Relaxed structures from a DFT study of Hf on Nb's site in LiNbO3 (R3c)

They can include metastable forms and reference structures, such as a clean host or a free molecule. Learned potentials proposed many of the starting structures, and made any amorphous part.

A periodic cell (HfLi38Nb37O114, charge +1), relaxed in r2SCAN:
190
Lattice="7.7065 10.3818 4.6279 12.8441 -1.4831 -4.6279 -5.1376 11.8649 -4.6279" pbc="T T T"
O 8.326 8.961 -7.685
O 6.076 10.504 -7.743
O 8.947 11.581 -7.262
Li 10.238 8.981 -7.047
Li 5.055 8.822 -6.932
Li 7.72 13.405 -6.796
Nb 10.292 5.991 -6.255
Hf 7.434 10.348 -6.302
Nb 2.582 10.377 -6.219
Nb 10.295 14.854 -6.223
O 9.43 10.829 -6.051
O 9.289 4.626 -5.351
O 9.583 7.6 -5.399
O 11.774 9.067 -5.354
O -0.879 10.197 -5.359
O 4.26 10.205 -5.352
O 1.91 11.931 -5.351
O 12.19 11.931 -5.372
O 4.152 13.48 -5.353
O 9.614 16.405 -5.356
O 12.17 3.032 -5.349
O 6.812 5.758 -5.345
O 11.929 5.796 -5.328
O 4.409 7.439 -5.334
O 6.648 8.899 -5.288
O 1.584 9.022 -5.342
O 6.946 12.006 -5.321
O 9.283 13.55 -5.32
O 6.816 14.691 -5.345
O 11.972 14.66 -5.345
O 11.862 17.919 -5.338
Li 10.309 11.969 -4.659
Li 10.292 3.009 -4.625
Li 2.561 7.403 -4.598
Li 7.694 7.424 -4.606
Li 12.893 7.419 -4.623
Li 0.071 11.809 -4.631
Li 5.121 11.891 -4.581
Li 7.729 16.295 -4.578
Li 12.854 16.316 -4.601
Nb 10.224 0.074 -3.958
Nb -2.307 13.386 -4.048
Nb 7.762 4.471 -3.945
Nb 12.863 4.452 -3.908
Nb 10.351 8.759 -3.859
Nb 0.017 8.877 -3.919
Nb 5.163 8.886 -3.895
Nb 7.661 13.295 -3.92
Nb 2.594 13.35 -3.906
Nb 12.856 13.359 -3.914
Nb 10.288 17.776 -3.889
Nb 15.385 17.791 -3.907
O 5.837 1.554 -3.074
O 8.71 3.095 -3.056
O 8.606 8.746 -3.095
O 13.709 8.698 -3.051
O 10.91 10.424 -3.134
O -1.454 11.958 -3.142
O 8.696 11.956 -3.063
O 11.172 13.155 -3.06
O 8.59 -0.163 -3.044
O 10.983 1.546 -3.039
O 3.571 3.07 -3.033
O 13.852 3.086 -3.032
O 6.045 4.299 -3.048
O 11.174 4.271 -3.046
O 3.257 5.964 -3.023
O 8.413 6.007 -3.047
O 13.537 5.99 -3.015
O 11.258 7.445 -2.975
O 0.982 7.511 -3.034
O 6.121 7.521 -2.985
O -1.685 8.741 -3.049
O 3.439 8.689 -3.045
O 0.707 10.408 -3.024
O 5.811 10.428 -3.002
O 16.09 10.435 -3.037
O 3.571 11.989 -3.023
O 13.844 11.977 -3.035
O 0.921 13.179 -3.029
O 6.013 13.184 -2.982
O 16.31 13.18 -3.026
O -1.818 14.906 -3.042
O 3.27 14.897 -3.035
O 8.353 14.888 -3.035
O 13.538 14.878 -3.025
O 1.008 16.434 -3.039
O 6.119 16.446 -3.012
O 11.266 16.408 -3.026
O 16.402 16.447 -3.025
O 3.467 17.629 -3.029
O 8.611 17.621 -3.027
O 13.706 17.6 -3.036
O 10.96 19.341 -3.029
Li 7.718 1.481 -2.292
Li 0.01 5.92 -2.289
Li 15.434 5.926 -2.295
Li 5.135 5.961 -2.289
Li 2.586 10.365 -2.301
Li 7.71 10.372 -2.29
Li 12.827 10.371 -2.321
Li 0.048 14.846 -2.265
Li 5.141 14.838 -2.27
Li 10.25 14.803 -2.312
Li 15.419 14.844 -2.302
Li 7.708 19.275 -2.287
Li 10.272 5.877 -2.23
Nb 5.224 3.055 -1.68
Nb -0.004 2.963 -1.585
Nb 10.291 2.979 -1.591
Nb 2.585 7.424 -1.608
Nb 7.715 7.418 -1.595
Nb 17.965 7.421 -1.597
Nb 10.268 11.847 -1.625
Nb 0.008 11.872 -1.615
Nb 5.141 11.87 -1.569
Nb 15.387 11.864 -1.615
Nb 2.583 16.318 -1.595
Nb 7.718 16.28 -1.603
Nb 12.833 16.306 -1.574
Nb 5.143 20.765 -1.582
Nb 12.905 7.397 -1.548
O 4.23 1.592 -0.767
O 11.956 11.647 -0.772
O 1.897 0.067 -0.673
O 6.835 2.802 -0.735
O 4.467 4.503 -0.732
O 9.599 4.526 -0.73
O 11.889 6.049 -0.686
O 1.561 6.065 -0.723
O 6.74 6.054 -0.713
O 4.253 7.225 -0.725
O 9.4 7.245 -0.731
O 14.567 7.26 -0.697
O 12.169 8.946 -0.727
O 1.891 8.952 -0.72
O 7.042 8.961 -0.722
O 17.29 8.972 -0.745
O 4.136 10.5 -0.707
O 9.29 10.489 -0.729
O 14.439 10.497 -0.72
O 19.581 10.488 -0.707
O 1.664 11.67 -0.717
O 6.822 11.69 -0.707
O 17.106 11.705 -0.744
O 4.454 13.402 -0.681
O 9.598 13.376 -0.731
O 14.744 13.409 -0.723
O 11.86 14.915 -0.717
O 1.59 14.952 -0.721
O 6.714 14.952 -0.688
O 4.256 16.139 -0.707
O 9.392 16.109 -0.715
O 7.044 17.846 -0.724
O 1.883 17.85 -0.725
O 4.148 19.413 -0.709
O 1.67 20.565 -0.744
O 1.649 2.748 -0.612
Li 2.567 4.485 0.022
Li 7.731 4.46 0.038
Li 5.144 8.898 0.013
Li 10.284 8.898 0.032
Li 15.431 8.902 0.043
Li 2.571 13.344 0.015
Li 7.715 13.344 0.028
Li 12.852 13.317 -0.033
Li 5.15 17.805 0.001
Nb 5.155 5.939 0.724
Nb 10.285 5.941 0.73
Nb 2.564 10.374 0.719
Nb 7.714 10.383 0.722
Nb 12.845 10.379 0.713
Nb 5.142 14.842 0.737
Nb 10.288 14.819 0.715
O 3.47 5.765 1.581
O 5.824 7.48 1.586
O 10.96 7.487 1.601
O 3.557 9.01 1.592
O 8.708 9.031 1.609
O 13.839 9.027 1.597
O 6.037 10.205 1.589
O 11.173 10.214 1.597
O 8.402 11.923 1.61
O 6.136 13.478 1.625
O 8.62 14.624 1.615
O 5.815 16.394 1.626
Li 7.704 7.425 2.338
Li 5.131 11.858 2.305
Li 10.279 11.857 2.252
Li 7.687 10.304 4.531

A periodic cell (HfLi38Nb37O114, charge +3), relaxed in r2SCAN:
190
Lattice="7.7065 10.3818 4.6279 12.8441 -1.4831 -4.6279 -5.1376 11.8649 -4.6279" pbc="T T T"
O 8.376 8.941 -7.671
O 6.012 10.451 -7.727
O 8.781 11.709 -7.486
Li 10.219 8.693 -7.054
Li 5.031 8.795 -6.934
Li 7.698 13.42 -6.803
O 9.714 11.087 -6.535
Hf 7.415 10.295 -6.424
Nb 10.289 5.936 -6.255
Nb 2.591 10.35 -6.241
Nb 10.295 14.829 -6.238
O 12.15 3.027 -5.368
O 9.277 4.571 -5.357
O 9.586 7.565 -5.413
O 11.737 9.062 -5.351
O -0.914 10.217 -5.354
O 4.254 10.195 -5.36
O 1.926 11.923 -5.379
O 12.164 11.928 -5.364
O 6.804 14.634 -5.355
O 11.972 14.638 -5.361
O 9.614 16.38 -5.369
O 6.811 5.736 -5.349
O 11.911 5.785 -5.322
O 4.411 7.43 -5.344
O 6.649 8.916 -5.314
O 1.569 9.033 -5.321
O 7.074 11.922 -5.334
O 4.135 13.461 -5.319
O 9.294 13.523 -5.323
O 11.865 17.895 -5.336
Li 0.151 11.766 -4.747
Li 10.285 2.992 -4.604
Li 2.566 7.402 -4.609
Li 7.686 7.42 -4.629
Li 12.91 7.394 -4.631
Li 5.149 11.854 -4.601
Li 7.716 16.256 -4.602
Li 12.839 16.297 -4.603
Li 10.366 12.052 -4.537
Nb 10.197 0.069 -3.988
Nb 7.774 4.452 -3.96
Nb -0.022 8.837 -3.966
Nb 12.847 4.439 -3.903
Nb 5.163 8.871 -3.914
Nb 2.543 13.312 -3.908
Nb 7.663 13.271 -3.931
Nb 12.863 13.355 -3.922
Nb 10.275 17.746 -3.9
Nb 15.378 17.761 -3.917
Nb 10.356 8.718 -3.846
O 8.578 -0.181 -3.062
O 5.817 1.532 -3.079
O 6.041 4.296 -3.052
O -1.716 8.646 -3.082
O 3.435 8.685 -3.06
O 8.596 8.715 -3.112
O 13.698 8.669 -3.062
O 10.892 10.401 -3.138
O 0.493 10.474 -3.05
O 8.714 11.946 -3.066
O 0.802 13.11 -3.075
O 11.181 13.142 -3.061
O -1.862 14.882 -3.072
O 10.962 1.509 -3.024
O 3.559 3.056 -3.038
O 8.697 3.07 -3.045
O 13.845 3.08 -3.044
O 11.163 4.237 -3.043
O 3.235 5.96 -3.025
O 8.408 5.975 -3.046
O 13.534 5.969 -3.017
O 11.254 7.399 -2.961
O 0.972 7.539 -3.037
O 6.12 7.511 -3.007
O 5.788 10.422 -3.021
O 16.07 10.412 -3.046
O 3.506 11.965 -3.007
O 13.841 11.965 -3.033
O 5.999 13.14 -3.03
O 16.296 13.16 -3.044
O 3.222 14.858 -3.039
O 8.346 14.87 -3.043
O 13.537 14.874 -3.033
O 0.993 16.413 -3.036
O 6.107 16.416 -3.017
O 11.267 16.388 -3.033
O 16.38 16.422 -3.032
O 3.457 17.596 -3.039
O 8.602 17.596 -3.035
O 13.712 17.596 -3.037
O 10.941 19.319 -3.034
O -2.074 12.039 -2.771
Li 7.698 1.446 -2.29
Li 0.031 5.923 -2.294
Li 15.426 5.888 -2.294
Li 5.124 5.975 -2.309
Li 2.552 10.327 -2.326
Li 12.81 10.345 -2.334
Li 7.702 10.353 -2.332
Li -0.002 14.806 -2.301
Li 5.122 14.797 -2.331
Li 10.249 14.781 -2.322
Li 15.397 14.824 -2.304
Li 7.698 19.247 -2.325
Li 10.267 5.84 -2.216
Nb 5.241 3.069 -1.726
Nb 10.264 2.944 -1.584
Nb 2.586 7.429 -1.624
Nb 7.714 7.401 -1.609
Nb 17.972 7.389 -1.592
Nb 5.122 11.841 -1.586
Nb 10.266 11.822 -1.623
Nb 15.362 11.841 -1.623
Nb 0.034 11.862 -1.571
Nb 7.714 16.249 -1.622
Nb 2.54 16.299 -1.626
Nb 12.827 16.287 -1.577
Nb 5.127 20.753 -1.612
Nb 12.9 7.368 -1.547
O 1.882 8.978 -0.756
O 17.296 8.961 -0.766
O 11.958 11.623 -0.784
O 17.106 11.686 -0.756
O 7.032 17.847 -0.751
O 1.897 0.092 -0.718
O 4.256 1.531 -0.746
O 6.815 2.777 -0.737
O 1.665 2.874 -0.738
O 4.454 4.475 -0.738
O 9.599 4.5 -0.728
O 6.728 6.039 -0.725
O 11.885 6.022 -0.677
O 1.532 6.094 -0.741
O 4.245 7.214 -0.729
O 9.389 7.221 -0.733
O 14.565 7.233 -0.701
O 7.03 8.945 -0.745
O 12.166 8.921 -0.74
O 4.122 10.488 -0.702
O 9.283 10.474 -0.728
O 14.438 10.468 -0.724
O 19.627 10.49 -0.67
O 1.645 11.685 -0.688
O 6.804 11.675 -0.728
O 4.445 13.394 -0.716
O 9.604 13.359 -0.737
O 14.729 13.381 -0.722
O 1.588 14.927 -0.728
O 6.71 14.932 -0.7
O 11.854 14.907 -0.715
O 4.244 16.128 -0.723
O 9.383 16.102 -0.722
O 1.882 17.834 -0.725
O 4.137 19.411 -0.72
O 1.673 20.554 -0.74
Li 7.72 13.319 -0.05
Li 12.834 13.29 -0.074
Li 7.727 4.438 0.023
Li 2.56 4.609 0
Li 5.143 8.882 -0.002
Li 10.281 8.879 0.01
Li 15.428 8.862 0.028
Li 2.582 13.326 0.029
Li 5.136 17.809 -0.032
Nb 2.71 1.725 0.299
Nb 5.153 5.928 0.707
Nb 10.28 5.917 0.726
Nb 2.567 10.325 0.737
Nb 12.848 10.348 0.701
Nb 7.683 10.357 0.699
Nb 10.274 14.811 0.706
Nb 5.079 14.876 0.666
O 3.465 5.741 1.558
O 5.823 7.457 1.584
O 10.942 7.469 1.6
O 3.541 8.967 1.602
O 8.684 9.019 1.598
O 13.824 8.997 1.595
O 6.01 10.175 1.57
O 11.16 10.182 1.557
O 8.362 11.91 1.581
O 6.08 13.438 1.598
O 8.592 14.619 1.577
O 5.808 16.35 1.624
Li 10.242 11.825 1.983
Li 7.707 7.406 2.32
Li 5.059 11.796 2.253
Nb 7.539 13.364 2.917
Li 7.718 10.301 4.424

A periodic cell (HfLi38Nb37O114, atomic moments summing to 0.8 μB), relaxed in r2SCAN:
190
Lattice="7.7065 10.3818 4.6279 12.8441 -1.4831 -4.6279 -5.1376 11.8649 -4.6279" pbc="T T T"
O 8.457 8.901 -7.721
O 6.115 10.466 -7.705
O 8.587 11.717 -7.677
Li 7.744 13.405 -7.011
Li 5.132 8.881 -6.916
Li 10.331 8.879 -6.934
Hf 7.765 10.262 -6.371
Nb 10.275 5.926 -6.236
Nb 2.565 10.376 -6.234
Nb 10.271 14.823 -6.235
O 12.164 3.02 -5.364
O 9.287 4.556 -5.361
O 6.813 5.743 -5.358
O 11.953 5.75 -5.365
O 9.586 7.448 -5.353
O 4.44 7.458 -5.359
O 1.569 9.015 -5.364
O 11.878 8.999 -5.365
O -0.895 10.204 -5.357
O 1.877 11.923 -5.362
O 12.163 11.915 -5.36
O 4.137 13.458 -5.363
O 9.259 13.454 -5.373
O 6.823 14.588 -5.376
O 11.948 14.642 -5.36
O 9.587 16.361 -5.359
O 11.849 17.911 -5.364
O 6.663 8.975 -5.343
O 4.224 10.206 -5.346
O 9.45 10.169 -5.334
O 6.929 11.892 -5.284
Li 10.285 2.956 -4.622
Li 2.574 7.421 -4.612
Li 7.692 7.414 -4.609
Li 12.85 7.411 -4.617
Li 10.264 11.844 -4.646
Li -0.004 11.864 -4.617
Li 5.066 11.861 -4.589
Li 7.702 16.311 -4.63
Li 12.835 16.304 -4.623
Nb 15.409 17.745 -3.95
Nb 10.271 -0.023 -3.924
Nb 7.708 4.448 -3.928
Nb 12.855 4.46 -3.938
Nb 0.006 8.899 -3.92
Nb 5.191 8.897 -3.943
Nb 10.254 8.934 -3.942
Nb -2.568 13.345 -3.92
Nb 2.558 13.343 -3.924
Nb 12.84 13.337 -3.921
Nb 7.72 13.394 -3.888
Nb 10.268 17.804 -3.928
O 8.709 3.072 -3.052
O 13.859 3.098 -3.065
O 13.537 5.99 -3.053
O 0.994 7.534 -3.052
O 11.284 7.547 -3.061
O 3.481 8.702 -3.06
O 0.692 10.44 -3.051
O 5.835 10.463 -3.06
O 8.674 11.976 -3.062
O 11.158 13.168 -3.051
O 13.525 14.882 -3.051
O 6.143 16.426 -3.051
O 11.269 16.439 -3.05
O 16.407 16.403 -3.056
O 3.468 17.607 -3.053
O 13.743 17.607 -3.051
O 8.593 -0.184 -3.048
O 5.821 1.536 -3.046
O 10.981 1.508 -3.036
O 3.562 3.08 -3.047
O 6.036 4.263 -3.046
O 11.185 4.253 -3.046
O 3.26 5.977 -3.047
O 8.395 5.974 -3.038
O 6.133 7.526 -3.024
O -1.673 8.705 -3.048
O 8.604 8.707 -3.03
O 13.749 8.725 -3.045
O 10.97 10.438 -3.026
O 16.104 10.436 -3.048
O -1.572 11.982 -3.048
O 3.564 11.989 -3.049
O 13.835 11.981 -3.045
O 0.889 13.171 -3.047
O 6.042 13.2 -3.021
O 16.307 13.164 -3.047
O -1.883 14.882 -3.045
O 3.256 14.885 -3.05
O 8.423 14.917 -3.039
O 0.994 16.422 -3.047
O 8.597 17.624 -3.043
O 10.956 19.337 -3.046
Li 7.701 1.476 -2.308
Li 0.008 5.931 -2.309
Li 5.143 5.925 -2.3
Li 10.291 5.936 -2.319
Li 15.413 5.928 -2.305
Li 2.586 10.37 -2.318
Li 7.709 10.374 -2.299
Li 12.849 10.379 -2.299
Li -0.001 14.825 -2.3
Li 5.138 14.84 -2.298
Li 10.293 14.837 -2.296
Li 15.408 14.815 -2.302
Li 7.706 19.282 -2.303
Nb 10.259 2.949 -1.625
Nb 0.004 2.964 -1.612
Nb 5.136 2.962 -1.61
Nb 2.59 7.429 -1.626
Nb 7.709 7.408 -1.601
Nb 12.822 7.419 -1.628
Nb 17.98 7.407 -1.613
Nb 0.006 11.853 -1.602
Nb 5.143 11.867 -1.606
Nb 10.28 11.86 -1.611
Nb 15.418 11.856 -1.608
Nb 2.574 16.293 -1.62
Nb 7.709 16.33 -1.596
Nb 12.839 16.312 -1.608
Nb 5.137 20.756 -1.608
O 4.148 19.376 -0.757
O 1.883 0.054 -0.734
O 4.143 1.602 -0.732
O 1.679 2.786 -0.735
O 6.816 2.787 -0.734
O 4.454 4.502 -0.733
O 9.608 4.488 -0.731
O 6.72 6.041 -0.725
O 11.85 6.044 -0.739
O 1.582 6.062 -0.746
O 4.252 7.229 -0.727
O 9.387 7.225 -0.727
O 14.508 7.228 -0.739
O 1.895 8.96 -0.74
O 7.026 8.952 -0.731
O 12.159 8.958 -0.732
O 17.292 8.951 -0.742
O 4.159 10.5 -0.737
O 9.281 10.502 -0.737
O 14.416 10.499 -0.733
O 19.554 10.499 -0.744
O 1.688 11.689 -0.737
O 6.817 11.687 -0.729
O 11.946 11.694 -0.726
O 17.091 11.68 -0.729
O 4.454 13.408 -0.735
O 9.59 13.407 -0.741
O 14.73 13.397 -0.733
O 1.578 14.945 -0.733
O 11.852 14.941 -0.738
O 6.72 14.957 -0.733
O 4.247 16.132 -0.737
O 9.385 16.143 -0.726
O 1.878 17.843 -0.747
O 7.015 17.863 -0.733
O 1.677 20.571 -0.741
Li 7.713 4.443 0.008
Li 2.57 4.455 0.002
Li 5.143 8.893 0.008
Li 10.275 8.896 0.005
Li 15.404 8.89 0.002
Li 2.573 13.346 0.013
Li 7.71 13.348 0.008
Li 12.848 13.346 0.012
Li 5.143 17.789 0.011
Nb 5.14 5.925 0.706
Nb 10.284 5.929 0.705
Nb 2.573 10.378 0.702
Nb 7.709 10.38 0.706
Nb 12.842 10.375 0.706
Nb 5.14 14.825 0.707
Nb 10.277 14.827 0.705
O 3.469 5.745 1.591
O 5.826 7.466 1.581
O 10.967 7.469 1.578
O 3.566 9.011 1.575
O 8.702 9.014 1.578
O 13.831 9.013 1.58
O 6.035 10.198 1.581
O 11.166 10.197 1.582
O 8.397 11.918 1.582
O 6.133 13.462 1.576
O 8.598 14.647 1.576
O 5.829 16.362 1.579
Li 7.711 7.407 2.308
Li 5.143 11.86 2.321
Li 10.278 11.859 2.325
Li 7.7 10.385 4.558

A periodic cell (HfLi38Nb37O114, charge +2, atomic moments summing to 0.8 μB), relaxed in r2SCAN:
190
Lattice="7.7065 10.3818 4.6279 12.8441 -1.4831 -4.6279 -5.1376 11.8649 -4.6279" pbc="T T T"
O 5.996 10.457 -7.742
O 8.363 8.998 -7.648
O 8.879 11.628 -7.329
Li 10.311 8.869 -7.144
Li 5 8.789 -6.941
Li 7.652 13.479 -6.792
Nb 10.305 5.985 -6.26
Hf 7.335 10.303 -6.342
Nb 2.585 10.373 -6.223
O 9.363 11.071 -6.188
Nb 10.295 14.844 -6.23
O 9.293 4.608 -5.361
O 6.821 5.758 -5.351
O 9.587 7.584 -5.395
O 11.73 9.084 -5.368
O -0.88 10.192 -5.354
O 4.263 10.196 -5.357
O 12.182 11.937 -5.365
O 9.608 16.387 -5.357
O 12.174 3.023 -5.348
O 11.933 5.791 -5.322
O 4.409 7.436 -5.334
O 6.641 8.878 -5.278
O 1.586 9.013 -5.343
O 1.92 11.922 -5.345
O 6.976 11.975 -5.336
O 4.147 13.473 -5.342
O 9.283 13.528 -5.325
O 6.803 14.668 -5.344
O 11.968 14.656 -5.347
O 11.86 17.911 -5.34
Li 10.302 3 -4.628
Li 2.567 7.391 -4.6
Li 7.699 7.416 -4.599
Li 12.9 7.415 -4.623
Li 0.113 11.765 -4.624
Li 5.121 11.879 -4.573
Li 7.719 16.284 -4.585
Li 12.856 16.318 -4.604
Li 10.375 12.039 -4.545
Nb -2.213 13.401 -4.152
Nb 10.198 0.078 -3.975
Nb 7.789 4.474 -3.968
Nb 12.86 4.447 -3.902
Nb 0.037 8.859 -3.931
Nb 5.147 8.876 -3.884
Nb 2.587 13.35 -3.902
Nb 7.659 13.296 -3.919
Nb 12.869 13.371 -3.916
Nb 10.279 17.763 -3.896
Nb 15.39 17.806 -3.901
Nb 10.35 8.742 -3.848
O 5.846 1.558 -3.09
O 6.051 4.324 -3.065
O -1.674 8.699 -3.065
O 8.6 8.739 -3.095
O 13.703 8.688 -3.051
O 10.901 10.423 -3.143
O -1.513 11.958 -3.12
O 8.703 11.955 -3.073
O 11.183 13.159 -3.055
O 8.575 -0.168 -3.045
O 10.967 1.528 -3.027
O 3.576 3.065 -3.033
O 8.706 3.09 -3.048
O 13.847 3.076 -3.028
O 11.174 4.255 -3.037
O 3.257 5.962 -3.022
O 8.415 6 -3.042
O 13.539 5.977 -3.009
O 11.266 7.425 -2.971
O 0.987 7.497 -3.033
O 6.118 7.523 -2.981
O 3.433 8.69 -3.039
O 0.685 10.405 -3.024
O 5.801 10.424 -3.008
O 16.082 10.433 -3.048
O 3.559 11.988 -3.019
O 13.843 11.976 -3.04
O 0.9 13.171 -3.038
O 6.01 13.168 -2.999
O 16.307 13.175 -3.033
O -1.833 14.884 -3.046
O 3.261 14.892 -3.027
O 8.354 14.873 -3.04
O 13.546 14.89 -3.031
O 1.008 16.436 -3.026
O 6.116 16.43 -3.015
O 11.276 16.41 -3.03
O 16.399 16.464 -3.025
O 3.47 17.625 -3.019
O 8.606 17.602 -3.031
O 13.719 17.615 -3.032
O 10.934 19.334 -3.036
Li 7.711 1.47 -2.288
Li 0.014 5.903 -2.289
Li 15.434 5.917 -2.3
Li 5.13 5.98 -2.287
Li 2.573 10.362 -2.296
Li 7.706 10.367 -2.303
Li 12.818 10.366 -2.328
Li 0.05 14.846 -2.259
Li 5.136 14.826 -2.273
Li 10.255 14.803 -2.312
Li 15.424 14.845 -2.316
Li 7.711 19.26 -2.295
Li 10.276 5.868 -2.218
Nb 5.268 3.097 -1.724
Nb -0.001 2.956 -1.585
Nb 10.267 2.974 -1.587
Nb 2.583 7.414 -1.601
Nb 7.716 7.414 -1.591
Nb 17.96 7.414 -1.598
Nb 10.264 11.84 -1.619
Nb -0.006 11.879 -1.618
Nb 5.134 11.861 -1.572
Nb 15.375 11.861 -1.625
Nb 2.589 16.324 -1.588
Nb 7.714 16.271 -1.603
Nb 12.834 16.302 -1.571
Nb 5.154 20.766 -1.588
Nb 12.904 7.39 -1.544
O 4.306 1.561 -0.799
O 17.282 8.972 -0.761
O 11.954 11.64 -0.775
O 17.102 11.702 -0.751
O 1.905 0.081 -0.67
O 6.848 2.802 -0.738
O 4.469 4.487 -0.725
O 9.595 4.518 -0.717
O 11.883 6.041 -0.681
O 1.559 6.058 -0.719
O 6.738 6.05 -0.71
O 4.252 7.219 -0.72
O 9.396 7.238 -0.72
O 14.565 7.244 -0.699
O 1.889 8.947 -0.721
O 12.169 8.938 -0.725
O 7.036 8.955 -0.724
O 4.13 10.497 -0.709
O 9.286 10.483 -0.727
O 14.435 10.488 -0.728
O 19.597 10.486 -0.68
O 1.646 11.662 -0.719
O 6.816 11.683 -0.714
O 4.455 13.4 -0.691
O 9.595 13.37 -0.732
O 14.742 13.406 -0.728
O 6.713 14.94 -0.692
O 11.862 14.914 -0.721
O 1.59 14.955 -0.719
O 4.256 16.137 -0.704
O 9.39 16.103 -0.719
O 7.045 17.838 -0.732
O 1.899 17.858 -0.707
O 4.152 19.431 -0.696
O 1.669 20.564 -0.736
O 1.679 2.749 -0.644
Li 12.848 13.309 -0.058
Li 2.563 4.489 0.018
Li 5.138 8.894 0.013
Li 10.284 8.893 0.029
Li 15.422 8.887 0.036
Li 2.57 13.337 0.004
Li 7.713 13.333 0.027
Li 5.154 17.805 -0.003
Li 7.729 4.46 0.053
Nb 5.157 5.933 0.726
Nb 10.289 5.935 0.736
Nb 2.559 10.368 0.72
Nb 7.704 10.372 0.717
Nb 12.853 10.375 0.713
Nb 5.143 14.83 0.736
Nb 10.285 14.816 0.715
O 3.468 5.748 1.581
O 5.824 7.474 1.591
O 10.959 7.481 1.607
O 3.552 9.005 1.592
O 8.704 9.03 1.614
O 13.831 9.019 1.603
O 6.03 10.197 1.587
O 11.173 10.21 1.593
O 8.386 11.916 1.602
O 6.134 13.468 1.628
O 8.619 14.618 1.611
O 5.815 16.38 1.626
Li 10.267 11.856 2.17
Li 7.705 7.425 2.341
Li 5.119 11.849 2.288
Li 7.702 10.311 4.439

A periodic cell (HfLi16Nb15O48, charge +3), relaxed in r2SCAN:
80
Lattice="-5.1376 -8.8986 0 -10.2753 0 0 -5.1376 -2.9662 -9.2559" pbc="T T T"
Li -12.762 -7.472 -9.159
Li -10.271 -2.985 -9.214
Nb -15.66 -6.203 -8.751
O -13.792 -4.624 -8.822
Nb -17.93 -10.379 -8.466
Nb -12.859 -10.394 -8.528
Nb -10.228 -5.918 -8.528
O -12.186 -8.852 -7.656
O -9.217 -7.332 -7.695
O -14.441 -7.147 -7.661
O -11.808 -2.892 -7.673
O -6.65 -2.875 -7.683
O -9.357 -10.676 -7.643
O -14.516 -10.578 -7.639
O -17.267 -8.869 -7.618
O -11.882 -6.159 -7.639
O -6.827 -6.072 -7.57
O -9.539 -4.41 -7.641
Li -10.287 -8.855 -7.115
Li -15.362 -8.909 -6.874
Li -7.672 -4.39 -6.938
Li -12.626 -4.471 -6.828
Nb -12.828 -7.393 -6.212
Nb -7.71 -7.413 -6.231
Nb -10.254 -2.977 -6.219
Hf -5.23 -2.84 -6.136
O -8.701 -8.852 -5.36
O -13.881 -8.755 -5.39
O -11.246 -4.337 -5.354
O -13.709 -3.215 -5.368
O -16.067 -10.348 -5.32
O -16.348 -7.62 -5.324
O -11.166 -7.579 -5.32
O -13.525 -5.873 -5.349
O -8.468 -5.945 -5.279
O -6.17 -4.396 -5.339
O -8.588 -3.177 -5.311
O -11.11 -10.249 -5.199
Li -12.987 -10.363 -4.862
Li -15.402 -5.934 -4.655
Li -10.374 -5.916 -4.643
Li -12.782 -1.559 -4.636
Nb -10.168 -8.926 -4.025
Nb -7.688 -4.579 -3.992
Nb -12.881 -4.389 -3.95
Nb -15.402 -8.901 -3.913
O -11.778 -5.759 -3.071
O -6.786 -9.109 -3.006
O -14.71 -7.384 -3.037
O -9.533 -7.378 -3.021
O -6.703 -5.868 -3.021
O -4.207 -4.684 -2.979
O -6.94 -2.968 -2.986
O -12.159 -2.882 -3.035
O -9.196 -1.365 -3.05
O -4.166 -1.364 -3.007
O -11.926 -8.918 -2.944
O -9.303 -4.607 -2.927
Li -10.267 -2.958 -2.678
Li -12.844 -7.208 -2.44
Li -7.652 -7.471 -2.263
Li -5.02 -3.061 -2.232
Nb -7.417 -1.471 -1.961
Nb -10.25 -6.097 -1.706
Nb -5.173 -5.974 -1.612
Nb -2.56 -1.483 -1.59
O -8.399 -8.864 -0.713
O -11.332 -7.357 -0.748
O -6.204 -7.308 -0.736
O -13.773 -6.361 -0.717
O -8.659 -6.11 -0.658
O -11.1 -4.513 -0.69
O -5.761 -4.432 -0.695
O -3.539 -2.874 -0.735
O -6 -1.687 -0.72
O -8.597 -2.761 -0.566
O -11.151 -1.678 -0.639
O -8.594 -0.453 -0.415
Li -2.788 -4.599 -0.12
Li -5.317 -8.82 -0.017
